Relaxed structures: GeSi4C5

A uniaxial stress strained GeSi4C5 along [110]. Positive strain is tensile. Indices refer to the conventional cell of the ordered crystal (I-4m2). On the cubic axes of the simpler crystal in which Si and Ge aren't told apart, [110] is of the type <100>. The atoms and the rest of the lattice relaxed, so that the only stress is the imposed one.

GeSi4C5 (I-4m2), -2.4% uniaxial strain along [110], relaxed in PBEsol:
{"group": "F222", "cell": {"a": 4.294, "b": 4.428, "c": 22.124}, "sites": [["C", "4a", 0, 0, 0], ["C", "8g", 0, 0, 0.1962], ["C", "8g", 0, 0, 0.4015], ["Ge", "4d", 0.25, 0.25, 0.75], ["Si", "8h", 0.25, 0.25, 0.1476], ["Si", "8h", 0.25, 0.25, 0.5492]]}

GeSi4C5 (I-4m2), -1.2% uniaxial strain along [110], relaxed in PBEsol:
{"group": "F222", "cell": {"a": 4.347, "b": 4.414, "c": 22.047}, "sites": [["C", "4a", 0, 0, 0], ["C", "8g", 0, 0, 0.1962], ["C", "8g", 0, 0, 0.4015], ["Ge", "4d", 0.25, 0.25, 0.75], ["Si", "8h", 0.25, 0.25, 0.1476], ["Si", "8h", 0.25, 0.25, 0.5492]]}

GeSi4C5 (I-4m2), +1.2% uniaxial strain along [110], relaxed in PBEsol:
{"group": "F222", "cell": {"a": 4.387, "b": 4.453, "c": 21.907}, "sites": [["C", "4a", 0, 0, 0], ["C", "8g", 0, 0, 0.1961], ["C", "8g", 0, 0, 0.4016], ["Ge", "4c", 0.25, 0.25, 0.25], ["Si", "8h", 0.25, 0.25, 0.0492], ["Si", "8h", 0.25, 0.25, 0.6476]]}

GeSi4C5 (I-4m2), +2.4% uniaxial strain along [110], relaxed in PBEsol:
{"group": "F222", "cell": {"a": 4.374, "b": 4.505, "c": 21.843}, "sites": [["C", "4a", 0, 0, 0], ["C", "8g", 0, 0, 0.1961], ["C", "8g", 0, 0, 0.4016], ["Ge", "4c", 0.25, 0.25, 0.25], ["Si", "8h", 0.25, 0.25, 0.0492], ["Si", "8h", 0.25, 0.25, 0.6476]]}

GeSi4C5 (I-4m2), +2.4% uniaxial strain along [110], other dimensions held, relaxed in PBEsol:
{"group": "F222", "cell": {"a": 4.4, "b": 4.505, "c": 21.975}, "sites": [["C", "4a", 0, 0, 0], ["C", "8g", 0, 0, 0.1961], ["C", "8g", 0, 0, 0.4016], ["Ge", "4c", 0.25, 0.25, 0.25], ["Si", "8h", 0.25, 0.25, 0.0492], ["Si", "8h", 0.25, 0.25, 0.6476]]}
